Relaxed structures: HfNbCrN3

Films of HfNbCrN3 with (11-20) faces were cut to different thicknesses. Each has the bulk's composition, and bare surfaces. Indices refer to the conventional cell of the ordered crystal (P3m1). The in-plane lattice was held at the bulk's, and all atoms relaxed.

The (11-20) surface of HfNbCrN3 (P3m1), 4.8 Å film, relaxed in PBE (doubtful):
18
Lattice="7.323 0 0 0 5.4868 0 0 0 16.1679" pbc="T T F"
N 2.492 0.917 6.471
Hf 6.051 0.977 6.505
N 0.016 2.78 6.583
Nb 1.406 4.699 6.748
N 4.755 4.684 6.671
Cr 3.508 2.358 6.869
Cr 3.783 0.015 8.084
N 7.245 0.086 8.084
N 4.891 1.765 8.084
Nb 1.227 1.857 8.084
N 2.605 3.635 8.084
Hf 6.038 3.704 8.084
Cr 3.508 2.358 9.299
Nb 1.406 4.699 9.42
N 4.755 4.684 9.497
N 0.016 2.78 9.585
N 2.492 0.917 9.696
Hf 6.051 0.977 9.663

The (11-20) surface of HfNbCrN3 (P3m1), 6.3 Å film, relaxed in PBE (doubtful):
24
Lattice="7.323 0 0 0 5.4868 0 0 0 17.7518" pbc="T T F"
N 2.524 0.912 6.518
Hf 5.994 0.919 6.556
N 0.024 2.696 6.625
N 4.792 4.692 6.645
Nb 1.459 4.709 6.73
Cr 3.496 2.401 6.977
Hf 6.027 3.695 7.949
N 7.308 0.051 8.045
N 2.614 3.7 8.049
Cr 3.571 0.011 8.13
N 4.845 1.787 8.128
Nb 1.285 1.862 8.061
Cr 3.571 2.754 9.621
N 4.845 4.531 9.624
N 2.614 0.956 9.703
N 7.308 2.795 9.707
Nb 1.285 4.606 9.691
Hf 6.027 0.951 9.802
Cr 3.496 5.145 10.774
Nb 1.459 1.965 11.022
N 4.792 1.949 11.107
N 0.024 5.439 11.126
N 2.524 3.655 11.233
Hf 5.994 3.662 11.196

The (11-20) surface of HfNbCrN3 (P3m1), 7.9 Å film, relaxed in PBE (doubtful):
30
Lattice="7.323 0 0 0 5.4868 0 0 0 19.3357" pbc="T T F"
N 2.547 0.948 6.439
Hf 5.96 0.865 6.529
N 4.796 4.644 6.622
N 0.012 2.697 6.675
Nb 1.451 4.757 6.706
Cr 3.507 2.449 6.956
N 7.32 0.026 8.041
Nb 1.309 1.878 8.006
Hf 5.968 3.654 7.995
Cr 3.473 0.055 8.094
N 4.815 1.738 8.121
N 2.611 3.727 8.089
N 2.56 0.939 9.668
Hf 6.077 0.872 9.668
Cr 3.726 2.677 9.668
N 0.07 2.777 9.668
Nb 1.428 4.594 9.668
N 4.786 4.592 9.668
Cr 3.473 0.055 11.242
N 4.815 1.738 11.214
N 2.611 3.727 11.247
N 7.32 0.026 11.294
Nb 1.309 1.878 11.33
Hf 5.968 3.654 11.341
Cr 3.507 2.449 12.38
Nb 1.451 4.757 12.63
N 0.012 2.697 12.66
N 4.796 4.644 12.714
Hf 5.96 0.865 12.807
N 2.547 0.948 12.897

The (11-20) surface of HfNbCrN3 (P3m1), 9.5 Å film, relaxed in PBE (doubtful):
36
Lattice="7.323 0 0 0 5.4868 0 0 0 20.9197" pbc="T T F"
N 2.509 0.891 6.483
Hf 6.008 0.921 6.544
N 4.82 4.714 6.635
N 0.04 2.716 6.685
Nb 1.421 4.675 6.769
Cr 3.477 2.364 6.965
Hf 5.989 3.703 7.952
Cr 3.499 0.009 8.108
N 7.303 0.039 8.083
Nb 1.311 1.838 8.074
N 4.84 1.792 8.122
N 2.662 3.708 8.09
N 2.686 0.921 9.723
Hf 6.008 0.927 9.702
Cr 3.412 2.686 9.664
N 0.033 2.775 9.694
Nb 1.384 4.627 9.68
N 4.843 4.59 9.673
N 0.033 0.031 11.226
N 4.843 1.846 11.247
Nb 1.384 1.883 11.24
N 2.686 3.665 11.197
Hf 6.008 3.671 11.218
Cr 3.412 5.43 11.255
N 2.662 0.964 12.83
Cr 3.499 2.752 12.812
N 7.303 2.783 12.837
N 4.84 4.535 12.798
Nb 1.311 4.581 12.845
Hf 5.989 0.96 12.968
Cr 3.477 5.107 13.955
Nb 1.421 1.931 14.151
N 0.04 5.459 14.234
N 4.82 1.97 14.285
N 2.509 3.635 14.436
Hf 6.008 3.664 14.376
